Crystal record: Mg4Ir3RhPt4Zn4 (P-43m)

Mg4Ir3RhPt4Zn4 was modelled from ScRhPtZn (F-43m) by replacing 75% of the Rh by Ir in an ordered pattern, then replacing Sc by Mg.

VASP relaxed the cell in r2SCAN, with PBE PAW potentials (Mg, Zn, Rh_pv, Ir, Pt), a 450 eV cutoff, Gaussian smearing of 0.1 eV. A copy was also relaxed with PBEsol (VASP), the machine-learned potential MACE-MPA-0 and SCAN+rVV10 (VASP).

Computing times, on virtual CPUs of a shared Intel Xeon server
Method | k-points | One run
r2SCAN (VASP) | 5×5×5 | 2.1 min on 4 CPUs
PBEsol (VASP) | 5×5×5 | 1.7 min on 1 CPU
SCAN+rVV10 (VASP) | 5×5×5 | 2.1 min on 8 CPUs
MACE-MPA-0 | n/a | under 1 s on 1 CPU
One run is the wall time to compute the 16-atom cell from scratch, at fixed geometry with those k-points, plus any analysis of its bands, orbitals and charges, which differs between methods.

SCAN+rVV10 is the meta-GGA SCAN with nonlocal correlation for dispersion forces. The density of states is a broadened average over interpolated bands, and can be 20% or more from the value at the Fermi level itself.

{"space_group": "P-43m (No. 215)", "abc_angstrom": [6.114, 6.114, 6.114], "angles": [90, 90, 90], "sites": [["Mg", "4e", 0.2506, 0.2506, 0.2506], ["Zn", "4e", 0.2496, 0.2496, 0.7504], ["Ir", "3d", 0, 0, 0.5], ["Rh", "1b", 0.5, 0.5, 0.5], ["Pt", "3c", 0, 0.5, 0.5], ["Pt", "1a", 0, 0, 0]]}

At 0 K, MACE-MPA-0 finds no imaginary vibration at the zone centre.

Property | r2SCAN | PBEsol | MACE-MPA-0 | SCAN+rVV10
Formation energy (eV/atom) | −0.563 | −0.468 | −0.498 | −0.572
Volume per atom (Å³) | 14.29 | 14.15 | 14.68 | 13.80
Bulk modulus (GPa) | n/a | n/a | 158 | n/a
Density of states within 0.4 eV of E_F (states/eV per atom) | 0.30 | 0.32 | n/a | 0.29

It has no band gap in r2SCAN.